Relaxed structures: HfIr3

In HfIr3, every Ir atom was replaced by Al, Ru or Rh. Each began in the structure of HfIr3, and the atoms and the lattice relaxed within its symmetry.

HfIr3 (Pm-3m), relaxed in LAK (VASP):
{"group": "Pm-3m", "cell": {"a": 3.974}, "sites": [["Hf", "1a", 0, 0, 0], ["Ir", "3c", 0, 0.5, 0.5]]}

HfAl3 (Pm-3m), relaxed in PBEsol (Quantum ESPRESSO):
{"group": "Pm-3m", "cell": {"a": 4.055}, "sites": [["Al", "3c", 0, 0.5, 0.5], ["Hf", "1a", 0, 0, 0]]}

HfAl3 (Pm-3m), relaxed in LDA (VASP):
{"group": "Pm-3m", "cell": {"a": 4.024}, "sites": [["Al", "3c", 0, 0.5, 0.5], ["Hf", "1a", 0, 0, 0]]}

HfAl3 (Pm-3m), relaxed in LAK (VASP):
{"group": "Pm-3m", "cell": {"a": 4.082}, "sites": [["Al", "3c", 0, 0.5, 0.5], ["Hf", "1a", 0, 0, 0]]}

HfRu3 (Pm-3m), relaxed in PBEsol (Quantum ESPRESSO):
{"group": "Pm-3m", "cell": {"a": 3.899}, "sites": [["Hf", "1a", 0, 0, 0], ["Ru", "3c", 0, 0.5, 0.5]]}

HfRu3 (Pm-3m), relaxed in LDA (VASP):
{"group": "Pm-3m", "cell": {"a": 3.874}, "sites": [["Hf", "1a", 0, 0, 0], ["Ru", "3c", 0, 0.5, 0.5]]}

HfRu3 (Pm-3m), relaxed in LAK (VASP):
{"group": "Pm-3m", "cell": {"a": 3.978}, "sites": [["Hf", "1a", 0, 0, 0], ["Ru", "3c", 0, 0.5, 0.5]]}

HfRh3 (Pm-3m), relaxed in LAK (VASP):
{"group": "Pm-3m", "cell": {"a": 3.976}, "sites": [["Hf", "1a", 0, 0, 0], ["Rh", "3c", 0, 0.5, 0.5]]}

HfAl3 (Pm-3m), held on the lattice of HfIr3, relaxed in PBEsol (Quantum ESPRESSO):
{"group": "Pm-3m", "cell": {"a": 3.921}, "sites": [["Al", "3c", 0, 0.5, 0.5], ["Hf", "1a", 0, 0, 0]]}

HfAl3 (Pm-3m), held on the lattice of HfIr3, relaxed in LDA (VASP):
{"group": "Pm-3m", "cell": {"a": 3.906}, "sites": [["Al", "3c", 0, 0.5, 0.5], ["Hf", "1a", 0, 0, 0]]}

HfAl3 (Pm-3m), held on the lattice of HfIr3, relaxed in LAK (VASP):
{"group": "Pm-3m", "cell": {"a": 3.973}, "sites": [["Al", "3c", 0, 0.5, 0.5], ["Hf", "1a", 0, 0, 0]]}
